Computed properties of HfW2MoSi4 (Pm)

HfW2MoSi4 was built from HfW2TiSi4 (Pm; itself made from TiSi by substitution) by replacing Ti by Mo.

How was it computed?
Our DFT code relaxed the cell in r2SCAN, with our DFT code's soft PAW datasets, plane waves to 500 eV, Gaussian smearing of 0.1 eV. A copy was also relaxed with PBEsol (our DFT code).

Computing times, on virtual CPUs of a shared AMD EPYC server
Method | k-points | One run
r2SCAN (our DFT code) | 7×9×6 | 1.9 min on 1 CPU
PBEsol (our DFT code) | 7×9×6 | 95 s on 1 CPU
TM (VASP) | 7×9×6 | not given
r2SCAN+SOC (our DFT code) | 7×9×6 | 3 min on 2 CPUs
HSE06 (our DFT code) | 6×7×5 | 95 s on 4 CPUs
PBEsol+DMFT (w2dynamics) | 8×8×6 | not given
One run is the wall time to compute the 8-atom cell from scratch, at fixed geometry with those k-points, plus any analysis of its bands, orbitals and charges, which differs between methods. DMFT's k-points and times are for primitive cells, which can have fewer atoms, and one run covers its bands and all the iterations of its loop.

The resistivity is only the part that phonons cause in a perfect, ordered crystal, by the Boltzmann equation with harmonic phonons and no thermal expansion. In tests, half of 74 compounds measured 1.1 to 2 times r2SCAN's value, or 1.2 to 2.1 times PBEsol's, in part from their defects. A quarter measured more, carbides often several times as much, and a few about a third less than was computed. Spin-orbit coupling is left out, and can matter with Hf or W: in tests with Ta, W, Re, Ir and Pt, leaving it out put the resistivity 4 to 36% low. The mean over directions is the inverse of the mean conductivity, and is near a polycrystal's value.

Where are the atoms?
data_HfW2MoSi4
_symmetry_space_group_name_H-M 'Pm'
_symmetry_Int_Tables_number 6
_cell_length_a 4.833
_cell_length_b 4.107
_cell_length_c 5.95
_cell_angle_alpha 90
_cell_angle_beta 91.97
_cell_angle_gamma 90
loop_
_atom_site_label
_atom_site_fract_x
_atom_site_fract_y
_atom_site_fract_z
Si1 0.8604 0.5 0.4349
Si2 0.1471 0 0.5394
Si3 0.3383 0 0.0479
Si4 0.6569 0.5 0.9773
Mo1 0.1452 0.5 0.8224
Hf1 0.6456 0 0.6774
W1 0.3541 0.5 0.3202
W2 0.8524 0 0.1805

What is known of its stability?
At 0 K, r2SCAN finds no imaginary vibration in a supercell of 144 atoms, though the machine-learned potential MACE-MPA-0 finds it unstable, with imaginary vibration in a supercell of 64 atoms (down to 38i cm⁻¹).

What does the calculation predict?
Property | r2SCAN | PBEsol
Formation energy (eV/atom) | −0.257 | −0.341
Volume per atom (Å³) | 14.75 | 14.62
Resistivity from phonons at 300 K (mean over directions), in μΩ cm | 83.5 | 75.8
Bulk modulus (GPa) | n/a | 214

It has no band gap in r2SCAN, and the states at the Fermi level are mainly W d and Mo d. It has none in HSE06 either. Dynamical mean-field theory (PBEsol+DMFT in w2dynamics; U = 3.2 eV and J = 0.53 eV on Mo d) describes the paramagnet at 600 K. Such results depend on U and J. The paramagnet is a Fermi liquid. It has a mass enhancement of 1.0 and no large unscreened d moment.